Crystal record: SrScRu2Ge2 (P4mm)

This crystal was modelled from SrCaRu2Ge2 (P4mm) by replacing Ca by Sc.

How was it computed?
r2SCAN: meta-GGA DFT (our DFT code), gave the structure
PBEsol: plane-wave DFT (our DFT code), relaxed for itself

Computing times, on virtual CPUs of a shared AMD EPYC server
Method | k-points | One run
r2SCAN (our DFT code) | 8×8×5 | 51 s on 1 CPU
PBEsol (our DFT code) | 8×8×5 | 24 s on 1 CPU
LAK (VASP) | 8×8×5 | not given
MS0 (VASP) | 8×8×5 | not given
HSE06 (our DFT code) | 7×7×4 | 54 s on 4 CPUs
PBEsol+DMFT (w2dynamics) | 8×8×6 | not given
One run is the wall time to compute the 6-atom cell from scratch, at fixed geometry with those k-points, plus any analysis of its bands, orbitals and charges, which differs between methods. DMFT's k-points and times are for primitive cells, which can have fewer atoms, and one run covers its bands and all the iterations of its loop.

The plasma energy is the unscreened one, from the bands' slopes on the Fermi surface, which was sampled on a fine grid of its own, and not on the k-mesh. It is not the plasmon's energy, which is shifted by transitions between bands. Among metals that have been measured, Drude fits to optical data mostly come within 10% of such values for simple and noble metals. They are up to about 40% lower for transition metals and their compounds, and lower still for strongly correlated ones. The mean over directions is a root mean square. The resistivity is only the part that phonons cause in a perfect, ordered crystal, by the Boltzmann equation with harmonic phonons and no thermal expansion. In tests, half of 74 compounds measured 1.1 to 2 times r2SCAN's value, or 1.2 to 2.1 times PBEsol's, in part from their defects. A quarter measured more, carbides often several times as much, and a few about a third less than was computed. The mean over directions is the inverse of the mean conductivity, and is near a polycrystal's value.

What does the calculation predict?
Property | Method and value
Formation energy (eV/atom) | r2SCAN gives −0.598, PBEsol gives −0.548
Volume per atom (Å³) | r2SCAN gives 21.20, PBEsol gives 20.65
Resistivity from phonons at 300 K (mean over directions), in μΩ cm | r2SCAN gives 82.0, PBEsol gives 76.1
Drude plasma energy (mean over directions), in eV | r2SCAN gives 2.51, PBEsol gives 2.57

It has no band gap in r2SCAN. It has none in HSE06 either. Dynamical mean-field theory (PBEsol+DMFT in w2dynamics; U = 4.7 eV and J = 0.62 eV on Ru d) describes the paramagnet at 600 K. Such results depend on U and J. The paramagnet is a Fermi liquid. It has a mass enhancement of 1.1 and no large unscreened d moment.

What is known of its stability?
At 0 K, r2SCAN finds no imaginary vibration in a supercell of 108 atoms.

Where are the atoms?
The crystal is tetragonal, P4mm (No. 99), with a = 4.254 Å, c = 7.027 Å. Its sites are Sc 1b (1/2, 1/2, 0.415); Ge 1a (0, 0, 0.471), 1b (1/2, 1/2, 0.842); Sr 1a (0, 0, 0.008); Ru 2c (0, 1/2, 0.654).